Relaxed structures: GeSnO4

In GeSnO4, every Ge atom was replaced by C, Ti or Zr. Each began in the structure of GeSnO4, and the atoms and the lattice relaxed within its symmetry.

GeSnO4 (P21), relaxed in PBE:
{"group": "P2_1", "cell": {"a": 5.232, "b": 4.944, "c": 7.979, "beta": 90.14}, "sites": [["Ge", "2a", 0.0772, 0.6655, 0.6146], ["O", "2a", 0.0292, 0.3156, 0.575], ["O", "2a", 0.0644, 0.2609, 0.193], ["O", "2a", 0.4072, 0.7243, 0.6456], ["O", "2a", 0.4738, 0.7124, 0.0888], ["Sn", "2a", 0.4291, 0.3212, 0.1408]]}

TiSnO4 (P21), relaxed in PBE:
{"group": "P2_1", "cell": {"a": 5.985, "b": 5.82, "c": 8.276, "beta": 91.23}, "sites": [["O", "2a", 0.0102, 0.5244, 0.5111], ["O", "2a", 0.1688, 0.8021, 0.7901], ["O", "2a", 0.3162, 0.2817, 0.2914], ["O", "2a", 0.4691, 0.3894, 0.9241], ["Sn", "2a", 0.4655, 0.72, 0.8749], ["Ti", "2a", 0.0373, 0.2824, 0.3733]]}

ZrSnO4 (P21), relaxed in PBE:
{"group": "P2_1", "cell": {"a": 6.419, "b": 6.049, "c": 8.727, "beta": 90.0}, "sites": [["O", "2a", 0.0007, 0.9219, 0.4717], ["O", "2a", 0.2487, 0.2343, 0.2361], ["O", "2a", 0.2545, 0.732, 0.7612], ["O", "2a", 0.4996, 0.1132, 0.9292], ["Sn", "2a", 0.4986, 0.2942, 0.1166], ["Zr", "2a", 0.0015, 0.7044, 0.6371]]}

ZrSnO4 (P21), held on the lattice of GeSnO4, relaxed in PBE:
{"group": "P2_1", "cell": {"a": 5.234, "b": 4.95, "c": 7.977, "beta": 90.14}, "sites": [["O", "2a", 0.025, 0.2577, 0.1575], ["O", "2a", 0.0324, 0.2506, 0.5899], ["O", "2a", 0.4736, 0.7498, 0.0951], ["O", "2a", 0.4821, 0.7419, 0.6583], ["Sn", "2a", 0.3813, 0.3629, 0.1238], ["Zr", "2a", 0.1193, 0.637, 0.6265]]}
